Relaxed structures: SnSe

In SnSe, one Sn atom in 16 was replaced by Co, As or Mo. All runs used one cell of 32 atoms, in which the atoms and the lattice relaxed.

SnSe (Fm-3m), relaxed in PBE0-1/3 (our DFT code):
{"group": "Fm-3m", "cell": {"a": 6.002}, "sites": [["Se", "4b", 0, 0, 0.5], ["Sn", "4a", 0, 0, 0]]}

Co substituting for Sn in SnSe (Fm-3m), 1 in 16, spin-polarized, relaxed in PBEsol (our DFT code):
{"group": "R3m", "cell": {"a": 16.693, "c": 10.226}, "sites": [["Co", "3a", 0, 0, 0.9827], ["Se", "3a", 0, 0, 0.5025], ["Se", "9b", 0.0002, 0.5001, 0.5022], ["Se", "9b", 0.0791, 0.1581, 0.1599], ["Se", "9b", 0.1463, 0.0731, 0.8562], ["Se", "18c", 0.0837, 0.4163, 0.1681], ["Sn", "9b", 0.0073, 0.5037, 0.9894], ["Sn", "9b", 0.0824, 0.1649, 0.6698], ["Sn", "9b", 0.166, 0.083, 0.3313], ["Sn", "18c", 0.0864, 0.4184, 0.6634]]}

Co substituting for Sn in SnSe (Fm-3m), 1 in 16, spin-polarized, relaxed in r2SCAN+rVV10 (our DFT code) (doubtful: the cells may differ in a second way, such as a distortion that only some of them made, so their differences needn't come from the stated change):
{"group": "R3m", "cell": {"a": 16.73, "c": 10.472}, "sites": [["Co", "3a", 0, 0, 0.956], ["Se", "3a", 0, 0, 0.5075], ["Se", "9b", 0.0004, 0.5002, 0.5078], ["Se", "9b", 0.0816, 0.1632, 0.1723], ["Se", "9b", 0.1542, 0.0771, 0.854], ["Se", "18c", 0.0015, 0.2511, 0.508], ["Sn", "9b", 0.0045, 0.5022, 0.9895], ["Sn", "9b", 0.0831, 0.1662, 0.6626], ["Sn", "9b", 0.1657, 0.0829, 0.3262], ["Sn", "18c", 0.0871, 0.4189, 0.6586]]}

As substituting for Sn in SnSe (Fm-3m), 1 in 16, relaxed in r2SCAN (our DFT code) (doubtful: the cells may differ in a second way, such as a distortion that only some of them made, so their differences needn't come from the stated change):
{"group": "R3m", "cell": {"a": 16.838, "c": 10.867}, "sites": [["As", "3a", 0, 0, 0.9517], ["Se", "3a", 0, 0, 0.5095], ["Se", "9b", 0.0006, 0.5003, 0.5128], ["Se", "9b", 0.0846, 0.1692, 0.1816], ["Se", "9b", 0.1534, 0.0767, 0.8481], ["Se", "18c", 0.0809, 0.4134, 0.1766], ["Sn", "9b", 0.0843, 0.1687, 0.6484], ["Sn", "9b", 0.1667, 0.3334, 0.3156], ["Sn", "9b", 0.1669, 0.0835, 0.3212], ["Sn", "18c", 0.0034, 0.2512, 0.9912]]}

As substituting for Sn in SnSe (Fm-3m), 1 in 16, relaxed in PBEsol (our DFT code):
{"group": "R3m", "cell": {"a": 16.703, "c": 10.404}, "sites": [["As", "3a", 0, 0, 0.9685], ["Se", "3a", 0, 0, 0.5006], ["Se", "9b", 0.0004, 0.5002, 0.5019], ["Se", "9b", 0.084, 0.168, 0.1693], ["Se", "9b", 0.1546, 0.0773, 0.8443], ["Se", "18c", 0.0831, 0.4157, 0.1684], ["Sn", "9b", 0.0005, 0.5002, 0.9895], ["Sn", "9b", 0.0839, 0.1679, 0.6597], ["Sn", "9b", 0.1664, 0.0832, 0.3284], ["Sn", "18c", 0.0014, 0.2504, 0.9986]]}

As substituting for Sn in SnSe (Fm-3m), 1 in 16, relaxed in r2SCAN+rVV10 (our DFT code) (doubtful: the cells may differ in a second way, such as a distortion that only some of them made, so their differences needn't come from the stated change):
{"group": "R3m", "cell": {"a": 16.779, "c": 10.615}, "sites": [["As", "3a", 0, 0, 0.958], ["Se", "3a", 0, 0, 0.5048], ["Se", "9b", 0.0009, 0.5004, 0.5079], ["Se", "9b", 0.0851, 0.1702, 0.1768], ["Se", "9b", 0.1535, 0.0768, 0.8459], ["Se", "18c", 0.0822, 0.4144, 0.1725], ["Sn", "9b", 0.0842, 0.1684, 0.6533], ["Sn", "9b", 0.1668, 0.0834, 0.3245], ["Sn", "9b", 0.1669, 0.3338, 0.3195], ["Sn", "18c", 0.0027, 0.2509, 0.9949]]}

As substituting for Sn in SnSe (Fm-3m), 1 in 16, relaxed in HSE06 (our DFT code) (doubtful: the cells may differ in a second way, such as a distortion that only some of them made, so their differences needn't come from the stated change):
{"group": "R3m", "cell": {"a": 16.881, "c": 10.762}, "sites": [["As", "3a", 0, 0, 0.9497], ["Se", "3a", 0, 0, 0.5134], ["Se", "9b", 0.001, 0.5005, 0.5176], ["Se", "9b", 0.0862, 0.1724, 0.1758], ["Se", "9b", 0.1499, 0.075, 0.8432], ["Se", "18c", 0.0834, 0.4131, 0.1704], ["Sn", "9b", 0.0833, 0.1667, 0.6521], ["Sn", "9b", 0.1668, 0.3336, 0.3141], ["Sn", "9b", 0.1691, 0.0845, 0.3252], ["Sn", "18c", 0.0052, 0.2526, 0.9968]]}

Mo substituting for Sn in SnSe (Fm-3m), 1 in 16, spin-polarized, relaxed in r2SCAN (our DFT code):
{"group": "Im-3m", "cell": {"a": 11.981}, "sites": [["Mo", "2a", 0, 0, 0], ["Se", "8c", 0.25, 0.25, 0.25], ["Se", "12d", 0, 0.25, 0.5], ["Se", "12e", 0, 0, 0.2304], ["Sn", "6b", 0, 0, 0.5], ["Sn", "24h", 0, 0.2488, 0.2488]]}

Mo substituting for Sn in SnSe (Fm-3m), 1 in 16, spin-polarized, relaxed in PBEsol (our DFT code) (doubtful):
{"group": "Im-3m", "cell": {"a": 11.821}, "sites": [["Mo", "2a", 0, 0, 0], ["Se", "8c", 0.25, 0.25, 0.25], ["Se", "12d", 0, 0.25, 0.5], ["Se", "12e", 0, 0, 0.2251], ["Sn", "6b", 0, 0, 0.5], ["Sn", "24h", 0, 0.2488, 0.2488]]}

Mo substituting for Sn in SnSe (Fm-3m), 1 in 16, spin-polarized, relaxed in LDA (VASP) (doubtful):
{"group": "Im-3m", "cell": {"a": 11.721}, "sites": [["Mo", "2a", 0, 0, 0], ["Se", "8c", 0.25, 0.25, 0.25], ["Se", "12d", 0, 0.25, 0.5], ["Se", "12e", 0, 0, 0.2245], ["Sn", "6b", 0, 0, 0.5], ["Sn", "24h", 0, 0.2489, 0.2489]]}

Mo substituting for Sn in SnSe (Fm-3m), 1 in 16, spin-polarized, relaxed in r2SCAN+rVV10 (our DFT code):
{"group": "Im-3m", "cell": {"a": 11.91}, "sites": [["Mo", "2a", 0, 0, 0], ["Se", "8c", 0.25, 0.25, 0.25], ["Se", "12d", 0, 0.25, 0.5], ["Se", "12e", 0, 0, 0.2297], ["Sn", "6b", 0, 0, 0.5], ["Sn", "24h", 0, 0.2489, 0.2489]]}
